Crystal record: Al4B4N7P (Pmm2)

This crystal was built from Al4B4N7As (Pmm2; itself made from BN by substitution) by replacing As by P.

VASP relaxed the cell in r2SCAN+D3(BJ), with PBE PAW potentials (B, N, Al, P), a 520 eV cutoff, Gaussian smearing of 0.1 eV. That geometry also served for the hybrid HSE06@PBE (GPAW). A copy was also relaxed with rev-vdW-DF2 (VASP).

Computing times, on virtual CPUs of a shared Intel Xeon server
Method | k-points | One run
r2SCAN+D3(BJ) (VASP) | 10×2×6 | not given
rev-vdW-DF2 (VASP) | 10×2×6 | not given
r2SCAN+rVV10 (VASP) | 10×2×6 | not given
HSE06@PBE (GPAW) | 6×1×3 | 1.8 min on 4 CPUs
One run is the wall time to compute the 16-atom cell from scratch, at fixed geometry with those k-points, plus any analysis of its bands, orbitals and charges, which differs between methods.

A machine-learned potential finds that this structure, once disturbed, distorts and gains at least 296 meV per atom. The formation energy's elemental references include orthorhombic P.

The crystal is orthorhombic (Pmm2). Its primitive cell in extended XYZ format, in Å:
16
Lattice="2.8705 0 0 0 13.2459 0 0 0 5.1152" pbc="T T T"
B 0 6.623 3.441
B 1.435 9.797 2.798
B 1.435 6.623 1.332
B 1.435 3.449 2.798
N 1.435 9.809 1.351
N 1.435 0 0.012
N 1.435 3.437 1.351
N 1.435 6.623 2.791
N 0 9.773 3.542
N 0 0 2.573
N 0 3.473 3.542
Al 0 0 0.899
Al 0 9.744 0.29
Al 0 3.502 0.29
Al 1.435 0 3.441
P 0 6.623 0.24

Property | Method and value
Band gap (eV) | r2SCAN+D3(BJ) gives 1.84, HSE06@PBE gives 2.54, rev-vdW-DF2 gives 1.50
Formation energy (eV/atom) | r2SCAN+D3(BJ) gives −0.765, rev-vdW-DF2 gives −0.699
Volume per atom (Å³) | r2SCAN+D3(BJ) gives 12.16, rev-vdW-DF2 gives 12.25
Harmonic-mean electron mass (m_e) | r2SCAN+D3(BJ) gives 0.590, rev-vdW-DF2 gives 0.631

In r2SCAN+D3(BJ) the gap is indirect; the valence edge is mainly N p; the conduction edge is mainly B p.